Trigonal KLiTaNbSe6 from first principles

KLiTaNbSe6 was derived from KLiTa2O6 (R3; itself made from LiTaO3 by substitution) by replacing 50% of the Ta by Nb in an ordered pattern, then replacing O by Se.

VASP relaxed the cell in PBEsol, with PBE PAW potentials (Li_sv, K_sv, Se, Nb_sv, Ta_pv), a 520 eV cutoff, Gaussian smearing of 0.02 eV. That geometry also served for the hybrid PBE0@PBE (GPAW). A copy was also relaxed with the machine-learned potential SevenNet-0+D3(BJ).

Computing times, on virtual CPUs of a shared server
Method | k-points | One run
PBEsol (VASP) | 5×5×5 | not given
r2SCAN (VASP) | 5×5×5 | not given
PBE0@PBE (GPAW) | 3×3×3 | 2.4 min on 4 CPUs
SevenNet-0+D3(BJ) | n/a | under 1 s on 1 CPU
One run is the wall time to compute the 10-atom cell from scratch, at fixed geometry with those k-points, plus any analysis of its bands, orbitals and charges, which differs between methods.

A machine-learned potential finds that this structure, once disturbed, distorts and gains at least 58 meV per atom. The PBE0@PBE k-mesh misses a band edge, which was reached by a step of 0.46 eV along the PBEsol bands. In PBEsol, the conduction edge lies off the points of symmetry and was only roughly located, which at times puts the electron mass 10% or more off.

The crystal is trigonal (R3). Its primitive cell in fractional coordinates:
a, b, c = 6.975, 6.975, 6.975 Å; α, β, γ = 59.55°, 59.55°, 59.55°
Li 0.204 0.204 0.204
Se 0.3208 0.1975 0.7484
Se 0.2482 0.6277 0.8827
Se 0.8827 0.2482 0.6277
Se 0.6277 0.8827 0.2482
Se 0.1975 0.7484 0.3208
Se 0.7484 0.3208 0.1975
K 0.7562 0.7562 0.7562
Nb 0.0173 0.0173 0.0173
Ta 0.5208 0.5208 0.5208

Method | Band gap (eV) | Formation energy (eV/atom) | Volume per atom (Å³) | Harmonic-mean electron mass (m_e)
PBEsol | 0.42 | −0.744 | 23.75 | 0.445
PBE0@PBE | 1.76 | n/a | n/a | n/a
SevenNet-0+D3(BJ) | n/a | −0.754 | 24.20 | n/a

In PBEsol the gap is indirect; the valence edge is mainly Se p; the conduction edge is mainly Nb d, Ta d and Se p.

At 0 K, SevenNet-0+D3(BJ) finds it unstable, with imaginary vibration in a supercell of 80 atoms (down to 28i cm⁻¹).